Monoclinic TiMnS4 from first principles

This crystal was derived from RhMnS4 (P21/c; itself made from MnS2 by substitution) by replacing Rh by Ti.

Structure relaxed by PBEsol in the program Quantum ESPRESSO. Also run on that structure: the hybrid HSE06 (VASP) and SCAN (VASP). Relaxed separately: the machine-learned potential MACE-MPA-0.

Computing times, on virtual CPUs of a shared server
Method | k-points | One run
PBEsol (Quantum ESPRESSO) | 6×6×6 | 6.4 min on 16 CPUs
SCAN (VASP) | 6×6×6 | not given
HSE06 (VASP) | 3×3×3 | not given
MACE-MPA-0 | n/a | under 1 s on 1 CPU
One run is the wall time to compute the 12-atom cell from scratch, at fixed geometry with those k-points, plus any analysis of its bands, orbitals and charges, which differs between methods.

A machine-learned potential finds that this structure, once disturbed, distorts and gains at least 54 meV per atom. The density of states is a broadened average over interpolated bands, and can be 20% or more from the value at the Fermi level itself. The formation energy's elemental references include antiferromagnetic fcc Mn and the S8 molecule. The spins were started parallel, and another order may lie lower.

The crystal is monoclinic (P21/c). Its primitive cell in POSCAR format:
TiMnS4
1.0
5.8161 0 0.1227
0 5.6377 0
0.1236 0 5.6989
S Mn Ti
8 2 2
Direct
0.3504 0.13 0.8723
0.1181 0.8699 0.3638
0.8819 0.3699 0.1362
0.6496 0.63 0.6277
0.6496 0.87 0.1277
0.8819 0.1301 0.6362
0.1181 0.6301 0.8638
0.3504 0.37 0.3723
0 0.5 0.5
0 0 0
0.5 0.5 0
0.5 0 0.5

Property | Method and value
Formation energy (eV/atom) | PBEsol gives −0.763, MACE-MPA-0 gives −0.659
Spin moment per atom (μB) | PBEsol gives 0.36, HSE06 gives 0.54, SCAN gives 0.52
Volume per atom (Å³) | PBEsol gives 15.56, MACE-MPA-0 gives 16.25
Bulk modulus (GPa) | MACE-MPA-0 gives 33
Density of states within 0.4 eV of E_F (states/eV per atom) | PBEsol gives 0.73, SCAN gives 0.43

It has no band gap in PBEsol, and the states at the Fermi level are mainly Mn d and Ti d.

At 0 K, MACE-MPA-0 finds it unstable, with imaginary vibration at the zone centre (down to 63i cm⁻¹).